Relaxed structures: SnSi3O8

A uniaxial stress strained SnSi3O8 along [001]. Positive strain is tensile. Indices refer to the conventional cell of the ordered crystal (Cmmm). On the tetragonal axes of the simpler crystal in which Si and Sn aren't told apart, [001] is of the type <001>. The atoms and the rest of the lattice relaxed, so that the only stress is the imposed one.

SnSi3O8 (Cmmm), relaxed in LDA (GPAW):
{"group": "Cmmm", "cell": {"a": 6.001, "b": 6.166, "c": 5.64}, "sites": [["O", "4i", 0, 0.1758, 0], ["O", "4j", 0, 0.1951, 0.5], ["O", "8o", 0.2042, 0.5, 0.276], ["Si", "2c", 0, 0.5, 0.5], ["Si", "4k", 0, 0, 0.2606], ["Sn", "2b", 0, 0.5, 0]]}

SnSi3O8 (Cmmm), -0.8% uniaxial strain along [001], relaxed in LDA (GPAW):
{"group": "Cmmm", "cell": {"a": 6.02, "b": 6.179, "c": 5.595}, "sites": [["O", "4i", 0, 0.1758, 0], ["O", "4j", 0, 0.1948, 0.5], ["O", "8o", 0.2042, 0.5, 0.276], ["Si", "2c", 0, 0.5, 0.5], ["Si", "4k", 0, 0, 0.2603], ["Sn", "2b", 0, 0.5, 0]]}

SnSi3O8 (Cmmm), -1.6% uniaxial strain along [001], relaxed in LDA (GPAW):
{"group": "Cmmm", "cell": {"a": 6.038, "b": 6.191, "c": 5.55}, "sites": [["O", "4i", 0, 0.1757, 0], ["O", "4j", 0, 0.1945, 0.5], ["O", "8o", 0.2043, 0.5, 0.2761], ["Si", "2c", 0, 0.5, 0.5], ["Si", "4k", 0, 0, 0.26], ["Sn", "2b", 0, 0.5, 0]]}

SnSi3O8 (Cmmm), -2.4% uniaxial strain along [001], relaxed in LDA (GPAW):
{"group": "Cmmm", "cell": {"a": 6.057, "b": 6.203, "c": 5.505}, "sites": [["O", "4i", 0, 0.1757, 0], ["O", "4j", 0, 0.1942, 0.5], ["O", "8o", 0.2043, 0.5, 0.2761], ["Si", "2c", 0, 0.5, 0.5], ["Si", "4k", 0, 0, 0.2597], ["Sn", "2b", 0, 0.5, 0]]}

SnSi3O8 (Cmmm), -2.4% uniaxial strain along [001], other dimensions held, relaxed in LDA (GPAW):
{"group": "Cmmm", "cell": {"a": 6.001, "b": 6.167, "c": 5.505}, "sites": [["O", "4i", 0, 0.1761, 0], ["O", "4j", 0, 0.1953, 0.5], ["O", "8o", 0.2049, 0.5, 0.2761], ["Si", "2c", 0, 0.5, 0.5], ["Si", "4k", 0, 0, 0.2599], ["Sn", "2b", 0, 0.5, 0]]}
